NaLi2VS2Se2 (Cmm2)

NaLi2VS2Se2 was modelled from Li3VS2Se2 (Cmm2) by replacing 33.3% of the Li by Na in an ordered pattern.

How was it computed?
Structure relaxed by r2SCAN in our DFT code. Also run on that structure: the hybrid HSE06 (VASP). Relaxed separately: PBEsol (our DFT code).

Computing times, on virtual CPUs of a shared AMD EPYC server
Method | k-points | One run
r2SCAN (our DFT code) | 4×4×4 | 58 s on 1 CPU
PBEsol (our DFT code) | 4×4×4 | 28 s on 1 CPU
r2SCAN+D3(BJ)-ATM (our DFT code) | 4×4×4 | 29 s on 1 CPU
DD-RSH-CAM (VASP) | 2×2×2 | not given
HSE06 (VASP) | 3×3×3 | not given
PBEsol+DMFT (w2dynamics) | 6×6×6 | not given
One run is the wall time to compute the 8-atom cell from scratch, at fixed geometry with those k-points, plus any analysis of its bands, orbitals and charges, which differs between methods. One run of DD-RSH-CAM (VASP) leaves out the run for its permittivity. Semilocal runs correct the energies, forces and stresses of HSE06 (VASP) for a coarse k-mesh, and a single run's time leaves them out. DMFT's k-points and times are for primitive cells, which can have fewer atoms, and one run covers its bands and all the iterations of its loop.

The formation energy's elemental references include the S8 molecule. The HSE06 k-mesh is coarse, which can put its gap about 0.05 eV off.

Where are the atoms?
{"space_group": "Cmm2 (No. 35)", "abc_angstrom": [8.276, 8.851, 6.905], "angles": [90, 90, 90], "sites": [["Na", "2a", 0, 0, 0.004], ["Li", "4c", 0.25, 0.25, 0.5155], ["S", "4e", 0, 0.1996, 0.6891], ["V", "2a", 0, 0, 0.5117], ["Se", "4d", 0.228, 0, 0.3253]]}

What is known of its stability?
At 0 K, r2SCAN finds no imaginary vibration at the zone centre, though the machine-learned potential PET-MAD-S 1.6 finds it unstable, with imaginary vibration at the zone centre (down to 54i cm⁻¹). Its r2SCAN energy of mixing from Li3VS2Se2 and Na3VS2Se2 in the Cmm2 structure is −3 meV/atom.

What does the calculation predict?
Property | r2SCAN | HSE06 | PBEsol
Band gap (eV) | 1.90 | 2.68 | 1.62
Formation energy (eV/atom) | −1.176 | n/a | −0.978
Volume per atom (Å³) | 31.61 | n/a | 30.95
Mean static permittivity | 4.1 | n/a | 4.4
Bulk modulus (GPa) | n/a | n/a | 10

In r2SCAN the gap is indirect; the valence edge is mainly Se p; the conduction edge is mainly V d. The hybrid DD-RSH-CAM in the program VASP disagrees on the band gap, giving 4.61 eV. Dynamical mean-field theory (PBEsol+DMFT in w2dynamics; U = 4.9 eV and J = 0.64 eV on V d; a static U of 3 eV on S p and 3 eV on Se p) describes the paramagnet at 600 K. Such results depend on U and J, and a gap is typically 0.6 eV off. The paramagnet is an insulator, whose states are 1% V d just below the gap and 68% just above. It has a gap of about 1.7 eV and no large unscreened d moment.